Relaxed structures: AgCu2Al

In AgCu2Al, every Al atom was replaced by Ga or Pt. Each began in the structure of AgCu2Al, and the atoms and the lattice relaxed within its symmetry.

AgCu2Al (P-6m2), relaxed in r2SCAN (VASP):
{"group": "P-6m2", "cell": {"a": 2.753, "c": 8.459}, "sites": [["Ag", "1b", 0, 0, 0.5], ["Al", "1a", 0, 0, 0], ["Cu", "2h", "1/3", "2/3", 0.2346]]}

AgCu2Al (P-6m2), relaxed in PBEsol (VASP):
{"group": "P-6m2", "cell": {"a": 2.743, "c": 8.399}, "sites": [["Ag", "1b", 0, 0, 0.5], ["Al", "1a", 0, 0, 0], ["Cu", "2h", "1/3", "2/3", 0.2363]]}

AgCu2Al (P-6m2), relaxed in LDA (ABINIT):
{"group": "P-6m2", "cell": {"a": 2.713, "c": 8.255}, "sites": [["Ag", "1b", 0, 0, 0.5], ["Al", "1a", 0, 0, 0], ["Cu", "2h", "1/3", "2/3", 0.2357]]}

AgCu2Al (P-6m2), relaxed in mBEEF (VASP):
{"group": "P-6m2", "cell": {"a": 2.753, "c": 8.403}, "sites": [["Ag", "1b", 0, 0, 0.5], ["Al", "1a", 0, 0, 0], ["Cu", "2h", "1/3", "2/3", 0.2338]]}

AgCu2Ga (P-6m2), relaxed in PBEsol (VASP):
{"group": "P-6m2", "cell": {"a": 2.749, "c": 8.4}, "sites": [["Ag", "1b", 0, 0, 0.5], ["Cu", "2h", "1/3", "2/3", 0.2374], ["Ga", "1a", 0, 0, 0]]}

AgCu2Ga (P-6m2), relaxed in LDA (ABINIT):
{"group": "P-6m2", "cell": {"a": 2.72, "c": 8.247}, "sites": [["Ag", "1b", 0, 0, 0.5], ["Cu", "2h", "1/3", "2/3", 0.2366], ["Ga", "1a", 0, 0, 0]]}

AgCu2Ga (P-6m2), relaxed in mBEEF (VASP):
{"group": "P-6m2", "cell": {"a": 2.768, "c": 8.385}, "sites": [["Ag", "1b", 0, 0, 0.5], ["Cu", "2h", "1/3", "2/3", 0.2346], ["Ga", "1a", 0, 0, 0]]}

AgCu2Pt (P-6m2), relaxed in PBEsol (VASP):
{"group": "P-6m2", "cell": {"a": 2.707, "c": 8.685}, "sites": [["Ag", "1b", 0, 0, 0.5], ["Cu", "2h", "1/3", "2/3", 0.246], ["Pt", "1a", 0, 0, 0]]}

AgCu2Pt (P-6m2), relaxed in LDA (ABINIT):
{"group": "P-6m2", "cell": {"a": 2.682, "c": 8.561}, "sites": [["Ag", "1b", 0, 0, 0.5], ["Cu", "2h", "1/3", "2/3", 0.2467], ["Pt", "1a", 0, 0, 0]]}

AgCu2Pt (P-6m2), relaxed in mBEEF (VASP):
{"group": "P-6m2", "cell": {"a": 2.704, "c": 8.721}, "sites": [["Ag", "1b", 0, 0, 0.5], ["Cu", "2h", "1/3", "2/3", 0.245], ["Pt", "1a", 0, 0, 0]]}

AgCu2Ga (P-6m2), held on the lattice of AgCu2Al, relaxed in r2SCAN (VASP):
{"group": "P-6m2", "cell": {"a": 2.754, "c": 8.459}, "sites": [["Ag", "1b", 0, 0, 0.5], ["Cu", "2h", "1/3", "2/3", 0.2362], ["Ga", "1a", 0, 0, 0]]}

AgCu2Ga (P-6m2), held on the lattice of AgCu2Al, relaxed in PBEsol (VASP):
{"group": "P-6m2", "cell": {"a": 2.743, "c": 8.398}, "sites": [["Ag", "1b", 0, 0, 0.5], ["Cu", "2h", "1/3", "2/3", 0.2374], ["Ga", "1a", 0, 0, 0]]}

AgCu2Ga (P-6m2), held on the lattice of AgCu2Al, relaxed in LDA (ABINIT):
{"group": "P-6m2", "cell": {"a": 2.713, "c": 8.255}, "sites": [["Ag", "1b", 0, 0, 0.5], ["Cu", "2h", "1/3", "2/3", 0.2367], ["Ga", "1a", 0, 0, 0]]}

AgCu2Ga (P-6m2), held on the lattice of AgCu2Al, relaxed in mBEEF (VASP):
{"group": "P-6m2", "cell": {"a": 2.752, "c": 8.408}, "sites": [["Ag", "1b", 0, 0, 0.5], ["Cu", "2h", "1/3", "2/3", 0.2347], ["Ga", "1a", 0, 0, 0]]}
